Relaxed structures: Cd7HgSe7Te

One point defect at a time was put into Cd7HgSe7Te: Se vacancy (site 5 of 7); Hg-on-Se antisite (site 6 of 7); H interstitial. The perfect cell has 48 atoms. Its lattice was held, and the atoms relaxed.

A neutral Se vacancy (site 5 of 7) in Cd7HgSe7Te (P3m1), 48-atom cell, relaxed in r2SCAN:
{"group": "P31m", "cell": {"a": 7.589, "c": 28.591}, "sites": [["Cd", "1a", 0, 0, 0.1256], ["Cd", "1a", 0, 0, 0.3761], ["Cd", "1a", 0, 0, 0.65], ["Cd", "1a", 0, 0, 0.8813], ["Cd", "2b", "1/3", "2/3", 0.1264], ["Cd", "2b", "1/3", "2/3", 0.3798], ["Cd", "2b", "1/3", "2/3", 0.6194], ["Cd", "2b", "1/3", "2/3", 0.8731], ["Cd", "3c", 0, 0.3, 0.7338], ["Cd", "3c", 0, 0.3263, 0.5041], ["Cd", "3c", 0, 0.3385, 0.0008], ["Hg", "3c", 0, 0.3336, 0.253], ["Se", "1a", 0, 0, 0.2199], ["Se", "1a", 0, 0, 0.4696], ["Se", "1a", 0, 0, 0.9732], ["Se", "2b", "1/3", "2/3", 0.2201], ["Se", "2b", "1/3", "2/3", 0.4741], ["Se", "2b", "1/3", "2/3", 0.7132], ["Se", "2b", "1/3", "2/3", 0.9675], ["Se", "3c", 0, 0.3143, 0.598], ["Se", "3c", 0, 0.3344, 0.0947], ["Se", "3c", 0, 0.3356, 0.3475], ["Te", "3c", 0, 0.3232, 0.8346]]}

A neutral Se vacancy (site 5 of 7) in Cd7HgSe7Te (P3m1), 48-atom cell, relaxed in PBEsol:
{"group": "P31m", "cell": {"a": 7.518, "c": 28.385}, "sites": [["Cd", "1a", 0, 0, 0.1254], ["Cd", "1a", 0, 0, 0.3763], ["Cd", "1a", 0, 0, 0.6503], ["Cd", "1a", 0, 0, 0.8816], ["Cd", "2b", "1/3", "2/3", 0.1263], ["Cd", "2b", "1/3", "2/3", 0.3802], ["Cd", "2b", "1/3", "2/3", 0.6205], ["Cd", "2b", "1/3", "2/3", 0.8722], ["Cd", "3c", 0, 0.2951, 0.7334], ["Cd", "3c", 0, 0.3262, 0.5046], ["Cd", "3c", 0, 0.3394, 0.0004], ["Hg", "3c", 0, 0.3335, 0.253], ["Se", "1a", 0, 0, 0.2198], ["Se", "1a", 0, 0, 0.4699], ["Se", "1a", 0, 0, 0.9732], ["Se", "2b", "1/3", "2/3", 0.2201], ["Se", "2b", "1/3", "2/3", 0.4745], ["Se", "2b", "1/3", "2/3", 0.7139], ["Se", "2b", "1/3", "2/3", 0.9666], ["Se", "3c", 0, 0.3137, 0.5986], ["Se", "3c", 0, 0.3346, 0.0943], ["Se", "3c", 0, 0.3357, 0.3474], ["Te", "3c", 0, 0.3217, 0.834]]}

A neutral Hg-on-Se antisite (site 6 of 7) in Cd7HgSe7Te (P3m1), 48-atom cell, relaxed in r2SCAN:
{"group": "P31m", "cell": {"a": 7.589, "c": 28.591}, "sites": [["Cd", "1a", 0, 0, 0.0052], ["Cd", "1a", 0, 0, 0.4819], ["Cd", "1a", 0, 0, 0.7454], ["Cd", "2b", "1/3", "2/3", 0.0055], ["Cd", "2b", "1/3", "2/3", 0.4974], ["Cd", "2b", "1/3", "2/3", 0.745], ["Cd", "3c", 0, 0.6496, 0.6224], ["Cd", "3c", 0, 0.6637, 0.372], ["Cd", "3c", 0, 0.6663, 0.8838], ["Cd", "3c", 0, 0.6671, 0.1274], ["Hg", "1a", 0, 0, 0.2506], ["Hg", "1a", 0, 0, 0.5884], ["Hg", "2b", "1/3", "2/3", 0.2487], ["Se", "1a", 0, 0, 0.0981], ["Se", "1a", 0, 0, 0.3459], ["Se", "2b", "1/3", "2/3", 0.0984], ["Se", "2b", "1/3", "2/3", 0.3439], ["Se", "2b", "1/3", "2/3", 0.59], ["Se", "3c", 0, 0.6612, 0.4665], ["Se", "3c", 0, 0.6665, 0.976], ["Se", "3c", 0, 0.6673, 0.7147], ["Se", "3c", 0, 0.6679, 0.2206], ["Te", "1a", 0, 0, 0.8439], ["Te", "2b", "1/3", "2/3", 0.8438]]}

A neutral Hg-on-Se antisite (site 6 of 7) in Cd7HgSe7Te (P3m1), 48-atom cell, relaxed in PBEsol:
{"group": "P31m", "cell": {"a": 7.518, "c": 28.385}, "sites": [["Cd", "1a", 0, 0, 0.0052], ["Cd", "1a", 0, 0, 0.4827], ["Cd", "1a", 0, 0, 0.7459], ["Cd", "2b", "1/3", "2/3", 0.0055], ["Cd", "2b", "1/3", "2/3", 0.4971], ["Cd", "2b", "1/3", "2/3", 0.7452], ["Cd", "3c", 0, 0.6486, 0.6229], ["Cd", "3c", 0, 0.6646, 0.3722], ["Cd", "3c", 0, 0.666, 0.8838], ["Cd", "3c", 0, 0.667, 0.1274], ["Hg", "1a", 0, 0, 0.2502], ["Hg", "1a", 0, 0, 0.5876], ["Hg", "2b", "1/3", "2/3", 0.249], ["Se", "1a", 0, 0, 0.0979], ["Se", "1a", 0, 0, 0.3452], ["Se", "2b", "1/3", "2/3", 0.0982], ["Se", "2b", "1/3", "2/3", 0.3438], ["Se", "2b", "1/3", "2/3", 0.5899], ["Se", "3c", 0, 0.661, 0.4665], ["Se", "3c", 0, 0.6665, 0.9758], ["Se", "3c", 0, 0.6675, 0.2205], ["Se", "3c", 0, 0.6677, 0.7149], ["Te", "1a", 0, 0, 0.8441], ["Te", "2b", "1/3", "2/3", 0.8436]]}

A neutral H interstitial in Cd7HgSe7Te (P3m1), 48-atom cell, relaxed in r2SCAN:
49
Lattice="6.5725 3.7946 0 -6.5725 3.7946 0 0 0 28.5912" pbc="T T T"
Cd -0.043 2.533 0.184
Cd -4.413 2.553 0.183
Cd 4.322 2.556 0.183
Se -0.024 2.531 2.817
Se 4.354 2.537 2.815
Se 2.17 6.331 2.816
Cd 2.167 1.27 3.685
Cd -0.023 5.064 3.671
Cd 4.358 5.064 3.685
Se 2.175 1.264 6.327
Se -0.014 5.058 6.316
Se 4.367 5.06 6.327
Hg -0.014 2.532 7.182
Hg 4.37 2.527 7.176
Hg 2.174 6.322 7.182
Se -0.003 2.524 9.871
Se -2.193 6.316 9.865
Se 2.186 6.316 9.871
Cd 4.378 5.05 10.681
Cd -4.383 5.053 10.682
Cd -0.005 5.053 10.689
Se -4.371 5.048 13.354
Se 0.004 5.048 13.361
Se 4.388 5.042 13.353
Cd 0.007 2.513 14.16
Cd -2.185 6.312 14.184
Cd 2.2 6.312 14.16
Se 0.017 2.504 16.836
Se 2.213 6.307 16.836
Se -2.176 6.306 16.864
Cd 0.028 5.034 17.626
Cd -2.174 1.255 17.657
Cd -4.373 5.035 17.656
Se -2.152 1.246 20.345
Se -4.354 5.021 20.344
Se 0.075 5.006 20.313
Cd -2.116 6.272 20.995
Cd 0.04 2.496 21.165
Cd 2.231 6.293 21.165
H 2.795 3.441 23.463
Te 4.247 2.598 23.93
Te -0.01 2.581 24.033
Te 2.136 6.294 24.034
Cd -2.17 1.357 25.267
Cd -4.46 4.984 25.266
Cd 0.043 5.027 25.334
Se 2.15 1.28 27.882
Se -0.05 5.08 27.929
Se 4.341 5.074 27.882

A neutral H interstitial in Cd7HgSe7Te (P3m1), 48-atom cell, relaxed in PBEsol:
49
Lattice="6.5111 3.7592 0 -6.5111 3.7592 0 0 0 28.385" pbc="T T T"
Cd -4.36 2.528 0.172
Cd -0.036 2.499 0.172
Cd 4.289 2.527 0.169
Se -0.017 2.503 2.786
Se 4.319 2.51 2.783
Se 2.157 6.268 2.786
Cd 2.154 1.254 3.649
Cd -0.018 5.014 3.633
Cd 4.324 5.013 3.649
Se 2.159 1.25 6.271
Se -0.011 5.01 6.258
Se 4.33 5.01 6.271
Hg -0.011 2.507 7.123
Hg 4.333 2.502 7.121
Hg 2.157 6.261 7.124
Se -0.002 2.5 9.787
Se -2.171 6.257 9.784
Se 2.167 6.257 9.787
Cd -4.341 5.005 10.604
Cd -0.003 5.005 10.611
Cd 4.339 5.003 10.604
Se -4.335 5.002 13.251
Se 0.001 5.002 13.259
Se 4.345 4.999 13.252
Cd 0.004 2.493 14.063
Cd -2.169 6.255 14.077
Cd 2.176 6.255 14.062
Se 0.008 2.489 16.715
Se -2.167 6.254 16.732
Se 2.181 6.254 16.715
Cd -4.339 4.995 17.532
Cd 0.011 4.997 17.507
Cd 4.349 5.006 17.531
Se -2.153 1.244 20.195
Se -4.332 4.989 20.196
Se 0.039 4.981 20.171
Cd -2.129 6.233 20.896
Cd 0.015 2.488 21.003
Cd 2.187 6.248 21.004
H 2.702 3.442 23.502
Te 0.06 2.565 23.843
Te 4.224 2.565 23.778
Te 2.14 6.17 23.843
Cd -2.082 1.356 25.074
Cd -4.392 4.87 25.074
Cd 0.023 4.989 25.157
Se 2.138 1.262 27.666
Se -0.039 5.026 27.728
Se 4.309 5.022 27.666
